Computed properties of Zr3Ti2O5 (C2/m)

This crystal was modelled from TiO (C2/m) by replacing 60% of the Ti by Zr in an ordered pattern.

r2SCAN: meta-GGA DFT (VASP), gave the structure
PBEsol: plane-wave DFT (Quantum ESPRESSO), relaxed for itself
MACE-MPA-0: machine-learned potential, relaxed for itself
optB86b-vdW: plane-wave DFT (VASP), at the r2SCAN geometry

Computing times, on virtual CPUs of a shared Intel Xeon server
Method | k-points | One run
r2SCAN (VASP) | 9×9×6 | not given
r2SCAN (GPAW) | 9×9×6 | 13 min on 8 CPUs
PBEsol (Quantum ESPRESSO) | 9×9×6 | not given
optB86b-vdW (VASP) | 9×9×6 | not given
OFR2 (VASP) | 9×9×6 | not given
MACE-MPA-0 | n/a | under 1 s on 1 CPU
PBEsol+DMFT (w2dynamics) | 8×8×6 | not given
One run is the wall time to compute the 10-atom cell from scratch, at fixed geometry with those k-points, plus any analysis of its bands, orbitals and charges, which differs between methods. DMFT's k-points and times are for primitive cells, which can have fewer atoms, and one run covers its bands and all the iterations of its loop.

The density of states is a broadened average over interpolated bands, and can be 20% or more from the value at the Fermi level itself. A review of the runs doubts the density of states, as the average over energy may be far from the value at the Fermi level itself, and can even change the other way.

The crystal is monoclinic (C2/m). Its primitive cell in extended XYZ format, in Å:
10
Lattice="4.9357 -2.1818 -0.0177 4.9357 2.1818 -0.0177 -1.8848 0 5.8618" pbc="T T T"
O 3.993 0 2.913
O 1.156 0 1.927
O 6.831 0 3.899
O 0.157 0 4.982
O 7.83 0 0.844
Zr 0 0 0
Zr 2.102 0 3.968
Zr 5.884 0 1.858
Ti 3.139 0 1.007
Ti 4.847 0 4.819

At 0 K, MACE-MPA-0 finds no imaginary vibration in a supercell of 80 atoms. Its r2SCAN energy of mixing from TiO and ZrO in the C2/m structure is +22 meV/atom.

Property | Method and value
Formation energy (eV/atom) | r2SCAN gives −2.738, PBEsol gives −2.619, MACE-MPA-0 gives −2.549
Volume per atom (Å³) | r2SCAN gives 12.61, PBEsol gives 12.26, MACE-MPA-0 gives 12.82
Bulk modulus (GPa) | MACE-MPA-0 gives 153
Density of states within 0.4 eV of E_F (states/eV per atom) | r2SCAN gives 0.39, PBEsol gives 0.44, optB86b-vdW gives 0.45

It has no band gap in r2SCAN, and the states at the Fermi level are mainly Ti d and Zr d. Dynamical mean-field theory (PBEsol+DMFT in w2dynamics; U = 4.6 eV and J = 0.57 eV on Ti d; a static U of 8 eV on O p) describes the paramagnet at 600 K. Such results depend on U and J, and some true Mott insulators stay metals. The paramagnet is a Fermi liquid. It has a mass enhancement of 1.3 and no large unscreened d moment.